Crystal record: Ga5NSb4 (P4/mmm)

Ga5NSb4 was derived from In5AsSb4 (P4/mmm; itself made from InSb by substitution) by replacing In by Ga, then replacing As by N.

Method
Structure relaxed by r2SCAN in our DFT code. Relaxed separately: LDA (our DFT code) and the machine-learned potential PET-OMAD-S.

Computing times, on virtual CPUs of a shared Intel Xeon (Granite Rapids) server
Method | k-points | One run
r2SCAN (our DFT code) | 10×10×2 | 2.5 min on 2 CPUs
r2SCAN (VASP) | 10×10×2 | not given
LDA (our DFT code) | 10×10×2 | 2.4 min on 1 CPU
PET-OMAD-S | n/a | under 1 s on 1 CPU
One run is the wall time to compute the 10-atom cell from scratch, at fixed geometry with those k-points, plus any analysis of its bands, orbitals and charges, which differs between methods.

A machine-learned potential finds that this structure, once disturbed, distorts and gains at least 183 meV per atom. The density of states is a broadened average over interpolated bands, and can be 20% or more from the value at the Fermi level itself.

Structure
Tetragonal, P4/mmm (No. 123), with a = 3.974 Å, c = 14.276 Å
N 1c (1/2, 1/2, 0)
Ga 2g (0, 0, 0.0930), 2g (0, 0, 0.3120), 1b (0, 0, 1/2)
Sb 2h (1/2, 1/2, 0.1397), 2h (1/2, 1/2, 0.3833)

Properties
Formation energy (eV/atom): r2SCAN gives 0.404, LDA gives 0.300, PET-OMAD-S gives 0.321
Volume per atom (Å³): r2SCAN gives 22.55, LDA gives 20.88, PET-OMAD-S gives 21.58
Density of states at E_F (states/eV per atom): r2SCAN gives 0.41, LDA gives 0.41

It has no band gap in r2SCAN, and the states at the Fermi level are mainly Sb p and Ga p. With 13×13×3 k-points in place of 10×10×2, r2SCAN gives a density of states at E_F of 0.48 states/eV per atom.

Stability
At 0 K, PET-OMAD-S finds it unstable, with imaginary vibration at the zone centre (down to 194i cm⁻¹). In r2SCAN it is unstable against its elements.